Relaxed structures: NiAu2In

In NiAu2In, one Au atom in 16 was replaced by Cu or Pt. All runs used one cell of 32 atoms, in which the atoms and the lattice relaxed.

NiAu2In (P4/mmm), relaxed in PBEsol (our DFT code):
{"group": "P4/mmm", "cell": {"a": 3.995, "c": 4.033}, "sites": [["Au", "2e", 0, 0.5, 0.5], ["In", "1c", 0.5, 0.5, 0], ["Ni", "1a", 0, 0, 0]]}

NiAu2In (P4/mmm), relaxed in vdW-DF3-opt2 (Quantum ESPRESSO):
{"group": "P4/mmm", "cell": {"a": 4.047, "c": 4.025}, "sites": [["Au", "2e", 0, 0.5, 0.5], ["In", "1c", 0.5, 0.5, 0], ["Ni", "1a", 0, 0, 0]]}

NiAu2In (P4/mmm), relaxed in HSE06 (our DFT code):
{"group": "P4/mmm", "cell": {"a": 3.996, "c": 4.121}, "sites": [["Au", "2e", 0, 0.5, 0.5], ["In", "1c", 0.5, 0.5, 0], ["Ni", "1a", 0, 0, 0]]}

Cu substituting for Au in NiAu2In (P4/mmm), 1 in 16, relaxed in r2SCAN (our DFT code):
{"group": "Immm", "cell": {"a": 7.973, "b": 8.079, "c": 16.142}, "sites": [["Au", "2a", 0, 0, 0], ["Au", "2b", 0, 0.5, 0.5], ["Au", "2c", 0, 0, 0.5], ["Au", "4i", 0, 0, 0.2557], ["Au", "4j", 0, 0.5, 0.2533], ["Au", "8k", 0.25, 0.25, 0.25], ["Au", "8n", 0.2414, 0.2564, 0], ["Cu", "2d", 0, 0.5, 0], ["In", "8m", 0.2409, 0.5, 0.1235], ["In", "8m", 0.247, 0, 0.1246], ["Ni", "8l", 0, 0.2516, 0.3777], ["Ni", "8l", 0, 0.2529, 0.1252]]}

Cu substituting for Au in NiAu2In (P4/mmm), 1 in 16, relaxed in PBEsol (our DFT code):
{"group": "Immm", "cell": {"a": 7.882, "b": 7.988, "c": 16.178}, "sites": [["Au", "2b", 0, 0.5, 0.5], ["Au", "2c", 0, 0, 0.5], ["Au", "2d", 0, 0.5, 0], ["Au", "4i", 0, 0, 0.2526], ["Au", "4j", 0, 0.5, 0.2548], ["Au", "8k", 0.25, 0.25, 0.25], ["Au", "8n", 0.2417, 0.2439, 0], ["Cu", "2a", 0, 0, 0], ["In", "8m", 0.2417, 0, 0.1235], ["In", "8m", 0.2478, 0.5, 0.1245], ["Ni", "8l", 0, 0.2484, 0.1254], ["Ni", "8l", 0, 0.2491, 0.3775]]}

Cu substituting for Au in NiAu2In (P4/mmm), 1 in 16, relaxed in vdW-DF3-opt2 (Quantum ESPRESSO):
{"group": "Immm", "cell": {"a": 7.964, "b": 8.077, "c": 16.207}, "sites": [["Au", "2a", 0, 0, 0], ["Au", "2b", 0, 0.5, 0.5], ["Au", "2c", 0, 0, 0.5], ["Au", "4i", 0, 0, 0.2558], ["Au", "4j", 0, 0.5, 0.2534], ["Au", "8k", 0.25, 0.25, 0.25], ["Au", "8n", 0.2414, 0.2564, 0], ["Cu", "2d", 0, 0.5, 0], ["In", "8m", 0.2408, 0.5, 0.1235], ["In", "8m", 0.247, 0, 0.1245], ["Ni", "8l", 0, 0.2513, 0.3778], ["Ni", "8l", 0, 0.2523, 0.1254]]}

Cu substituting for Au in NiAu2In (P4/mmm), 1 in 16, relaxed in r2SCAN+rVV10 (our DFT code):
{"group": "Immm", "cell": {"a": 7.927, "b": 8.043, "c": 16.068}, "sites": [["Au", "2a", 0, 0, 0], ["Au", "2b", 0, 0.5, 0.5], ["Au", "2c", 0, 0, 0.5], ["Au", "4i", 0, 0, 0.2555], ["Au", "4j", 0, 0.5, 0.2532], ["Au", "8k", 0.25, 0.25, 0.25], ["Au", "8n", 0.2416, 0.2562, 0], ["Cu", "2d", 0, 0.5, 0], ["In", "8m", 0.241, 0.5, 0.1235], ["In", "8m", 0.2471, 0, 0.1246], ["Ni", "8l", 0, 0.2513, 0.3776], ["Ni", "8l", 0, 0.2526, 0.1253]]}

Cu substituting for Au in NiAu2In (P4/mmm), 1 in 16, relaxed in HSE06 (our DFT code):
{"group": "Immm", "cell": {"a": 7.872, "b": 8.006, "c": 16.544}, "sites": [["Au", "2a", 0, 0, 0], ["Au", "2b", 0, 0.5, 0.5], ["Au", "2c", 0, 0, 0.5], ["Au", "4i", 0, 0, 0.2542], ["Au", "4j", 0, 0.5, 0.2521], ["Au", "8k", 0.25, 0.25, 0.25], ["Au", "8n", 0.2415, 0.2564, 0], ["Cu", "2d", 0, 0.5, 0], ["In", "8m", 0.2434, 0.5, 0.1238], ["In", "8m", 0.2479, 0, 0.1245], ["Ni", "8l", 0, 0.2521, 0.1255], ["Ni", "8l", 0, 0.2522, 0.3773]]}

Pt substituting for Au in NiAu2In (P4/mmm), 1 in 16, relaxed in r2SCAN (our DFT code):
{"group": "Immm", "cell": {"a": 8.059, "b": 8.092, "c": 16.031}, "sites": [["Au", "2a", 0, 0, 0], ["Au", "2b", 0, 0.5, 0.5], ["Au", "2c", 0, 0, 0.5], ["Au", "4i", 0, 0, 0.2533], ["Au", "4j", 0, 0.5, 0.2517], ["Au", "8k", 0.25, 0.25, 0.25], ["Au", "8n", 0.2487, 0.2499, 0], ["In", "8m", 0.243, 0.5, 0.1232], ["In", "8m", 0.2485, 0, 0.1253], ["Ni", "8l", 0, 0.2486, 0.3752], ["Ni", "8l", 0, 0.249, 0.1246], ["Pt", "2d", 0, 0.5, 0]]}

Pt substituting for Au in NiAu2In (P4/mmm), 1 in 16, relaxed in PBEsol (our DFT code):
{"group": "Immm", "cell": {"a": 7.955, "b": 7.987, "c": 16.115}, "sites": [["Au", "2a", 0, 0, 0], ["Au", "2b", 0, 0.5, 0.5], ["Au", "2c", 0, 0, 0.5], ["Au", "4i", 0, 0, 0.2523], ["Au", "4j", 0, 0.5, 0.2511], ["Au", "8k", 0.25, 0.25, 0.25], ["Au", "8n", 0.2488, 0.2499, 0], ["In", "8m", 0.244, 0.5, 0.1234], ["In", "8m", 0.2492, 0, 0.1252], ["Ni", "8l", 0, 0.2484, 0.375], ["Ni", "8l", 0, 0.2491, 0.1244], ["Pt", "2d", 0, 0.5, 0]]}

Pt substituting for Au in NiAu2In (P4/mmm), 1 in 16, relaxed in vdW-DF3-opt2 (Quantum ESPRESSO):
{"group": "Immm", "cell": {"a": 8.053, "b": 8.09, "c": 16.087}, "sites": [["Au", "2a", 0, 0, 0], ["Au", "2b", 0, 0.5, 0.5], ["Au", "2c", 0, 0, 0.5], ["Au", "4i", 0, 0, 0.2532], ["Au", "4j", 0, 0.5, 0.2516], ["Au", "8k", 0.25, 0.25, 0.25], ["Au", "8n", 0.2487, 0.2499, 0], ["In", "8m", 0.2431, 0.5, 0.1232], ["In", "8m", 0.2485, 0, 0.1253], ["Ni", "8l", 0, 0.2486, 0.3752], ["Ni", "8l", 0, 0.249, 0.1247], ["Pt", "2d", 0, 0.5, 0]]}

Pt substituting for Au in NiAu2In (P4/mmm), 1 in 16, relaxed in r2SCAN+rVV10 (our DFT code):
{"group": "Immm", "cell": {"a": 8.023, "b": 8.051, "c": 15.949}, "sites": [["Au", "2a", 0, 0, 0], ["Au", "2b", 0, 0.5, 0.5], ["Au", "2c", 0, 0, 0.5], ["Au", "4i", 0, 0, 0.2529], ["Au", "4j", 0, 0.5, 0.2514], ["Au", "8k", 0.25, 0.25, 0.25], ["Au", "8n", 0.2487, 0.2499, 0], ["In", "8m", 0.2435, 0.5, 0.1233], ["In", "8m", 0.2487, 0, 0.1252], ["Ni", "8l", 0, 0.2487, 0.3751], ["Ni", "8l", 0, 0.2489, 0.1246], ["Pt", "2d", 0, 0.5, 0]]}

Pt substituting for Au in NiAu2In (P4/mmm), 1 in 16, relaxed in HSE06 (our DFT code):
{"group": "Immm", "cell": {"a": 7.955, "b": 7.984, "c": 16.478}, "sites": [["Au", "2a", 0, 0, 0], ["Au", "2b", 0, 0.5, 0.5], ["Au", "2c", 0, 0, 0.5], ["Au", "4i", 0, 0, 0.2522], ["Au", "4j", 0, 0.5, 0.2508], ["Au", "8k", 0.25, 0.25, 0.25], ["Au", "8n", 0.2486, 0.2499, 0], ["In", "8m", 0.2429, 0.5, 0.123], ["In", "8m", 0.2498, 0, 0.1252], ["Ni", "8l", 0, 0.2474, 0.3748], ["Ni", "8l", 0, 0.248, 0.1242], ["Pt", "2d", 0, 0.5, 0]]}
